Relaxed structures: Hg2Zn3S4Se

Films of Hg2Zn3S4Se with (11-20) faces were cut to different thicknesses. Each has the bulk's composition, and bare surfaces. Indices refer to the conventional cell of the ordered crystal (R3m). The in-plane lattice was held at the bulk's, and all atoms relaxed.

Hg2Zn3S4Se (R3m), relaxed in r2SCAN:
{"group": "R3m", "cell": {"a": 3.979, "c": 49.569}, "sites": [["Hg", "3a", 0, 0, 0.7343], ["Hg", "3a", 0, 0, 0.9952], ["S", "3a", 0, 0, 0.0891], ["S", "3a", 0, 0, 0.2164], ["S", "3a", 0, 0, 0.6836], ["S", "3a", 0, 0, 0.9442], ["Se", "3a", 0, 0, 0.486], ["Zn", "3a", 0, 0, 0.1357], ["Zn", "3a", 0, 0, 0.2634], ["Zn", "3a", 0, 0, 0.5354]]}

Hg2Zn3S4Se (R3m), relaxed in PBEsol:
{"group": "R3m", "cell": {"a": 3.955, "c": 49.132}, "sites": [["Hg", "3a", 0, 0, 0.7343], ["Hg", "3a", 0, 0, 0.9954], ["S", "3a", 0, 0, 0.0888], ["S", "3a", 0, 0, 0.2164], ["S", "3a", 0, 0, 0.6835], ["S", "3a", 0, 0, 0.9443], ["Se", "3a", 0, 0, 0.4859], ["Zn", "3a", 0, 0, 0.1355], ["Zn", "3a", 0, 0, 0.2637], ["Zn", "3a", 0, 0, 0.5356]]}

The (11-20) surface of Hg2Zn3S4Se (R3m), 4.0 Å film, relaxed in r2SCAN:
20
Lattice="16.6824 0.0062 0 -0.9517 6.8263 0 0 0 14.9776" pbc="T T F"
S 11.76 2.82 6.21
S 14.931 5.198 6.226
Se 8.961 0.186 6.346
S 5.48 1.979 6.502
S 2.086 3.686 6.481
Zn 9.745 2.316 7.084
Zn 6.755 0.25 7.221
Zn 3.341 1.947 7.214
Hg 12.689 4.986 7.227
Hg -0.235 3.397 7.263
Hg -0.711 6.811 7.715
Hg 13.165 1.573 7.75
Zn 6.28 3.663 7.757
Zn 2.865 5.361 7.763
Zn 9.269 5.73 7.894
S 2.562 0.273 8.497
S 5.005 5.392 8.476
Se 8.485 3.599 8.632
S 15.407 1.785 8.752
S 11.284 6.233 8.768

The (11-20) surface of Hg2Zn3S4Se (R3m), 4.0 Å film, relaxed in PBEsol:
20
Lattice="16.5358 0.0001 0 -0.9459 6.7842 0 0 0 14.9776" pbc="T T F"
S 11.674 2.768 6.215
S 14.804 5.216 6.232
Se 8.886 0.184 6.328
S 5.434 1.96 6.486
S 2.069 3.649 6.466
Zn 9.659 2.3 7.099
Zn 6.693 0.235 7.222
Zn 3.308 1.919 7.222
Hg -0.255 3.436 7.228
Hg 12.569 4.905 7.2
Hg 0.217 0.044 7.749
Hg 13.042 1.512 7.778
Zn 6.22 3.627 7.756
Zn 2.835 5.312 7.755
Zn 9.186 5.692 7.879
S 2.542 0.257 8.511
S 4.961 5.352 8.491
Se 8.413 3.576 8.649
S 15.277 1.824 8.745
S 11.201 6.16 8.763

The (11-20) surface of Hg2Zn3S4Se (R3m), 5.9 Å film, relaxed in r2SCAN:
30
Lattice="16.6824 0.0062 0 -0.9517 6.8263 0 0 0 16.9552" pbc="T T F"
S 11.873 2.522 6.193
S 14.943 5.805 6.231
Se 8.079 6.778 6.367
S 5.512 1.956 6.514
S 2.292 3.788 6.501
Hg -0.106 4.027 6.708
Hg 12.801 4.703 6.681
Zn 9.759 2.158 6.853
Zn 6.748 0.122 6.976
Zn 3.314 1.819 7.027
Hg 16.291 0.126 8.478
S 2.472 0.248 8.478
Hg 12.848 1.717 8.478
S 15.372 2.45 8.478
Zn 6.097 3.108 8.478
Se 8.559 3.48 8.478
Zn 2.76 5.011 8.478
S 5.085 5.316 8.478
Zn 9.052 5.924 8.478
S 11.406 6.044 8.478
Zn 3.314 1.819 9.928
Zn 6.748 0.122 9.979
Zn 9.759 2.158 10.102
Hg -0.106 4.027 10.247
Hg 12.801 4.703 10.274
S 5.512 1.956 10.442
S 2.292 3.788 10.454
Se 8.079 6.778 10.588
S 14.943 5.805 10.724
S 11.873 2.522 10.763

The (11-20) surface of Hg2Zn3S4Se (R3m), 5.9 Å film, relaxed in PBEsol:
30
Lattice="16.5358 0.0001 0 -0.9459 6.7842 0 0 0 16.9552" pbc="T T F"
S 11.786 2.516 6.206
S 14.821 5.729 6.246
Se 8.009 6.734 6.365
S 5.467 1.962 6.511
S 2.258 3.775 6.5
Hg 12.661 4.706 6.736
Hg -0.137 3.932 6.76
Zn 9.684 2.144 6.876
Zn 6.684 0.133 6.997
Zn 3.281 1.827 7.044
Hg 16.244 0.05 8.478
S 2.451 0.244 8.478
Hg 12.731 1.755 8.478
S 15.257 2.347 8.478
Zn 6.035 3.088 8.478
Se 8.481 3.474 8.478
Zn 2.717 4.964 8.478
S 5.03 5.281 8.478
Zn 8.953 5.907 8.478
S 11.296 6.043 8.478
Zn 3.281 1.827 9.911
Zn 6.684 0.133 9.958
Zn 9.684 2.144 10.079
Hg -0.137 3.932 10.195
Hg 12.661 4.706 10.219
S 5.467 1.962 10.444
S 2.258 3.775 10.455
Se 8.009 6.734 10.59
S 11.786 2.516 10.75
S 14.821 5.729 10.709

The (11-20) surface of Hg2Zn3S4Se (R3m), 7.9 Å film, relaxed in r2SCAN:
40
Lattice="16.6824 0.0062 0 -0.9517 6.8263 0 0 0 18.9327" pbc="T T F"
S 11.812 2.66 6.06
S 14.976 5.675 6.15
Se 9 0.014 6.346
S 2.32 3.757 6.516
S 5.531 1.945 6.555
Hg -0.084 3.929 6.749
Hg 12.753 4.808 6.807
Zn 9.769 2.198 6.891
Zn 6.761 0.14 7.132
Zn 3.363 1.84 7.173
Hg 12.944 1.749 8.138
Hg 16.569 0.037 8.285
Zn 9.096 5.919 8.329
S 15.437 2.298 8.409
Zn 6.146 3.183 8.403
Zn 2.739 4.988 8.443
Se 8.595 3.511 8.514
S 11.417 6.132 8.513
S 2.544 0.256 8.574
S 5.073 5.325 8.568
Se 9.071 0.097 10.419
S 5.548 1.912 10.365
S 11.893 2.719 10.42
S 2.068 3.669 10.359
Zn 3.215 1.575 10.49
S 14.961 5.712 10.524
Zn 5.67 6.596 10.53
Zn 9.572 2.506 10.603
Hg 16.093 3.45 10.647
Hg 12.468 5.163 10.795
Zn 6.285 3.553 11.8
Zn 2.887 5.253 11.759
Zn 9.293 5.611 12.042
Hg 13.229 1.395 12.126
Hg 0.392 0.516 12.184
S 2.796 0.343 12.417
S 5.055 5.358 12.377
Se 8.524 3.427 12.587
S 15.452 2.262 12.783
S 11.336 6.074 12.873

The (11-20) surface of Hg2Zn3S4Se (R3m), 7.9 Å film, relaxed in PBEsol:
40
Lattice="16.5358 0.0001 0 -0.9459 6.7842 0 0 0 18.9327" pbc="T T F"
S 11.722 2.642 6.082
S 14.857 5.611 6.169
Se 8.924 0.013 6.346
S 2.285 3.741 6.523
S 5.485 1.949 6.561
Hg -0.11 3.847 6.817
Hg 12.644 4.78 6.83
Zn 9.688 2.186 6.916
Zn 6.702 0.15 7.156
Zn 3.329 1.846 7.197
Hg 12.805 1.775 8.18
Zn 9.012 5.897 8.334
Hg 15.509 6.774 8.29
S 15.303 2.226 8.439
Zn 6.084 3.164 8.416
Zn 2.705 4.954 8.445
Se 8.518 3.501 8.527
S 11.321 6.107 8.51
S 2.52 0.255 8.583
S 5.022 5.293 8.574
S 2.047 3.647 10.349
Se 8.991 0.109 10.406
S 5.495 1.901 10.358
S 11.794 2.715 10.423
Zn 3.178 1.562 10.488
S 14.83 5.618 10.493
Zn 5.611 6.556 10.517
Zn 9.485 2.505 10.598
Hg 15.982 3.382 10.643
Hg 12.332 5.167 10.752
Zn 2.856 5.238 11.735
Zn 6.229 3.543 11.777
Zn 9.215 5.578 12.016
Hg 0.363 0.455 12.115
Hg 13.117 1.388 12.102
S 2.758 0.349 12.41
S 5.012 5.341 12.372
Se 8.451 3.405 12.586
S 15.33 2.219 12.764
S 11.249 6.034 12.851
